Relaxed structures: GaSb

In GaSb, every Sb atom was replaced by N or As. Each began in the structure of GaSb, and the atoms and the lattice relaxed within its symmetry.

GaSb (P63mc), relaxed in AM05 (SIESTA):
{"group": "P6_3mc", "cell": {"a": 4.347, "c": 7.152}, "sites": [["Ga", "2b", "1/3", "2/3", 0.0001], ["Sb", "2b", "1/3", "2/3", 0.6259]]}

GaAs (P63mc), relaxed in AM05 (SIESTA):
{"group": "P6_3mc", "cell": {"a": 4.028, "c": 6.629}, "sites": [["As", "2b", "1/3", "2/3", 0.6259], ["Ga", "2b", "1/3", "2/3", 0.0001]]}
